AgAlGe (F-43m)

AgAlGe was derived from LiAlGe (F-43m) by replacing Li by Ag.

GPAW relaxed the cell in PBEsol, with GPAW's PBE PAW data sets, plane waves to 500 eV, Gaussian smearing of 0.1 eV. A copy was also relaxed with the machine-learned potential MACE-MPA-0 and LDA (VASP).

Computing times, on virtual CPUs of a shared Intel Xeon server
Method | k-points | One run
PBEsol (GPAW) | 11×11×11 | 30 s on 2 CPUs
LDA (VASP) | 11×11×11 | not given
r2SCAN (GPAW) | 11×11×11 | 97 s on 2 CPUs
MACE-MPA-0 | n/a | under 1 s on 1 CPU
One run is the wall time to compute the 3-atom cell from scratch, at fixed geometry with those k-points, plus any analysis of its bands, orbitals and charges, which differs between methods.

A machine-learned potential finds that this structure, once disturbed, distorts and gains at least 15 meV per atom. The Fermi velocity is from interpolated bands, which at times puts it 10 to 20% too low. The density of states is a broadened average over interpolated bands, and can be 20% or more from the value at the Fermi level itself.

The crystal is cubic, F-43m (No. 216), with a = 6.121 Å. Its sites are Ag 4b (0, 0, 1/2); Al 4a (0, 0, 0); Ge 4c (1/4, 1/4, 1/4).

Property | PBEsol | MACE-MPA-0 | LDA
Formation energy (eV/atom) | 0.111 | 0.090 | 0.103
Volume per atom (Å³) | 19.12 | 19.84 | 18.66
Density of states at E_F (states/eV per atom) | 0.24 | n/a | 0.23
Highest phonon at Γ (cm⁻¹) | 227 | 221 | 230
Mean Fermi velocity (10⁵ m/s) | 8.4 | n/a | 8.5

It has no band gap in PBEsol.

At 0 K, PBEsol finds almost no stiffness against one strain. In PBEsol it is unstable against its elements.